Crystal record: Rb2Ga2SiGe (P-6m2)

The starting structure is a calculated one from the Open Quantum Materials Database.

Method
HSE06: hybrid DFT (our DFT code), gave the structure
r2SCAN: meta-GGA DFT (our DFT code), relaxed for itself
PBEsol+SOC: plane-wave DFT (GPAW), at the HSE06 geometry
MACE-MPA-0: machine-learned potential, relaxed for itself

Computing times, on virtual CPUs of a shared AMD EPYC server
Method | k-points | One run
HSE06 (our DFT code) | 7×7×2 | 44 s on 2 CPUs
r2SCAN (our DFT code) | 7×7×2 | 29 s on 1 CPU
PBEsol+SOC (GPAW) | 7×7×2 | not given
SCAN (GPAW) | 7×7×2 | not given
B1WC (VASP) | 4×4×1 | not given
MACE-MPA-0 | n/a | under 1 s on 1 CPU
One run is the wall time to compute the 6-atom cell from scratch, at fixed geometry with those k-points, plus any analysis of its bands, orbitals and charges, which differs between methods.

Structure
The crystal is hexagonal (P-6m2). Its primitive cell in extended XYZ format, in Å:
6
Lattice="-2.1109 3.6562 0 -2.1109 -3.6562 0 0 0 11.6336" pbc="T T T"
Si -2.111 1.219 0
Ga -2.111 -1.219 0
Ga -2.111 1.219 5.817
Ge -2.111 -1.219 5.817
Rb 0 0 2.9
Rb 0 0 8.734

Properties
Band gap (eV): HSE06 gives 0.53, r2SCAN gives 0.26, PBEsol+SOC gives 0.00
Formation energy (eV/atom): HSE06 gives −0.137, r2SCAN gives −0.212, MACE-MPA-0 gives −0.135
Volume per atom (Å³): HSE06 gives 29.93, r2SCAN gives 29.49, MACE-MPA-0 gives 29.91
Bulk modulus (GPa): MACE-MPA-0 gives 32
Shear modulus (GPa): MACE-MPA-0 gives 21
Debye temperature from elasticity (K): MACE-MPA-0 gives 247
Highest TO phonon at Γ (cm⁻¹): HSE06 gives 360, r2SCAN gives 359, MACE-MPA-0 gives 289

In HSE06 the gap is indirect.

Stability
At 0 K, HSE06 finds no imaginary vibration at the zone centre, though BEEF-vdW in the program VASP finds a vibration that is very soft or unstable.